Relaxed structures: MgAgN

A uniaxial stress strained MgAgN along [100]. Positive strain is tensile. Indices refer to the conventional cell of the ordered crystal (Pnma). The atoms and the rest of the lattice relaxed, so that the only stress is the imposed one.

MgAgN (Pnma), -1.6% uniaxial strain along [100], relaxed in PBEsol (VASP):
{"group": "Pnma", "cell": {"a": 7.478, "b": 3.598, "c": 5.742}, "sites": [["Ag", "4c", 0.088, 0.25, 0.6245], ["Mg", "4c", 0.1348, 0.25, 0.0977], ["N", "4c", 0.1561, 0.75, 0.8655]]}

MgAgN (Pnma), -0.8% uniaxial strain along [100], relaxed in PBEsol (VASP):
{"group": "Pnma", "cell": {"a": 7.538, "b": 3.583, "c": 5.728}, "sites": [["Ag", "4c", 0.0885, 0.25, 0.6242], ["Mg", "4c", 0.1345, 0.25, 0.0986], ["N", "4c", 0.1559, 0.75, 0.866]]}

MgAgN (Pnma), +0.8% uniaxial strain along [100], relaxed in PBEsol (VASP):
{"group": "Pnma", "cell": {"a": 7.66, "b": 3.553, "c": 5.701}, "sites": [["Ag", "4c", 0.0893, 0.25, 0.6235], ["Mg", "4c", 0.1338, 0.25, 0.1007], ["N", "4c", 0.1558, 0.75, 0.8673]]}

MgAgN (Pnma), +1.6% uniaxial strain along [100], relaxed in PBEsol (VASP):
{"group": "Pnma", "cell": {"a": 7.721, "b": 3.538, "c": 5.688}, "sites": [["Ag", "4c", 0.0896, 0.25, 0.6233], ["Mg", "4c", 0.1336, 0.25, 0.1017], ["N", "4c", 0.1559, 0.75, 0.8681]]}

MgAgN (Pnma), +1.6% uniaxial strain along [100], other dimensions held, relaxed in PBEsol (VASP):
{"group": "Pnma", "cell": {"a": 7.721, "b": 3.568, "c": 5.714}, "sites": [["Ag", "4c", 0.0897, 0.25, 0.6229], ["Mg", "4c", 0.1338, 0.25, 0.1003], ["N", "4c", 0.1553, 0.75, 0.8666]]}
